Relaxed structures: AlB2N3

In AlB2N3, every Al atom was replaced by Sc, In or Sb. Each began in the structure of AlB2N3, and the atoms and the lattice relaxed within its symmetry.

AlB2N3 (P-6m2), unstable to distortion according to a learned potential, relaxed in PBE+D3(BJ) (VASP):
{"group": "P-6m2", "cell": {"a": 2.702, "c": 20.289}, "sites": [["Al", "2g", 0, 0, 0.323], ["B", "1a", 0, 0, 0], ["B", "1b", 0, 0, 0.5], ["B", "2g", 0, 0, 0.1629], ["N", "1d", "1/3", "2/3", 0.5], ["N", "1e", "2/3", "1/3", 0], ["N", "2h", "1/3", "2/3", 0.1628], ["N", "2i", "2/3", "1/3", 0.3504]]}

ScB2N3 (P-6m2), unstable to distortion according to a learned potential, relaxed in PBE+D3(BJ) (VASP):
{"group": "P-6m2", "cell": {"a": 2.656, "c": 22.114}, "sites": [["B", "1a", 0, 0, 0], ["B", "1b", 0, 0, 0.5], ["B", "2g", 0, 0, 0.153], ["N", "1d", "1/3", "2/3", 0.5], ["N", "1e", "2/3", "1/3", 0], ["N", "2h", "1/3", "2/3", 0.1527], ["N", "2i", "2/3", "1/3", 0.3728], ["Sc", "2g", 0, 0, 0.3217]]}

ScB2N3 (P-6m2), held on the lattice of AlB2N3, relaxed in PBE+D3(BJ) (VASP):
{"group": "P-6m2", "cell": {"a": 2.702, "c": 20.311}, "sites": [["B", "1a", 0, 0, 0], ["B", "1b", 0, 0, 0.5], ["B", "2g", 0, 0, 0.1532], ["N", "1d", "1/3", "2/3", 0.5], ["N", "1e", "2/3", "1/3", 0], ["N", "2h", "1/3", "2/3", 0.1541], ["N", "2i", "2/3", "1/3", 0.3619], ["Sc", "2g", 0, 0, 0.3087]]}
